Relaxed structures: HfMoC

Films of HfMoC with (11-20) faces were cut to different thicknesses. Each has the bulk's composition, and bare surfaces. The in-plane lattice was held at the bulk's, and all atoms relaxed.

The (11-20) surface of HfMoC (P3m1), 4.7 Å film, relaxed in PBE (GPAW):
9
Lattice="5.0055 0 0 0 5.4341 0 0 0 16.1343" pbc="T T F"
C 4.903 2.709 6.546
Hf 1.21 4.466 6.497
Mo 3.827 1.046 6.797
Hf 1.359 1.795 8.067
Mo 3.772 3.606 8.067
C 0.016 5.327 8.067
Mo 3.827 1.046 9.337
C 4.903 2.709 9.588
Hf 1.21 4.466 9.637

The (11-20) surface of HfMoC (P3m1), 6.3 Å film, relaxed in PBE (GPAW):
12
Lattice="5.0055 0 0 0 5.4341 0 0 0 17.7014" pbc="T T F"
C 4.879 2.695 6.538
Hf 1.182 4.5 6.484
Mo 3.817 1.032 6.747
Hf 1.344 1.796 8.038
Mo 3.817 3.606 8.083
C 4.983 5.391 8.074
Mo 3.817 0.889 9.619
C 4.983 2.674 9.627
Hf 1.344 4.513 9.663
Mo 3.817 3.749 10.954
Hf 1.182 1.782 11.218
C 4.879 5.412 11.163

The (11-20) surface of HfMoC (P3m1), 7.8 Å film, relaxed in PBE (GPAW):
15
Lattice="5.0055 0 0 0 5.4341 0 0 0 19.2685" pbc="T T F"
Hf 1.159 4.498 6.473
C 4.87 2.692 6.57
Mo 3.815 1.011 6.727
Hf 1.369 1.793 8.021
Mo 3.793 3.62 8.071
C 4.975 5.407 8.064
Mo 3.833 0.92 9.634
C 4.97 2.704 9.634
Hf 1.291 4.523 9.634
Hf 1.369 1.793 11.248
Mo 3.793 3.62 11.197
C 4.975 5.407 11.204
Mo 3.815 1.011 12.542
C 4.87 2.692 12.699
Hf 1.159 4.498 12.796
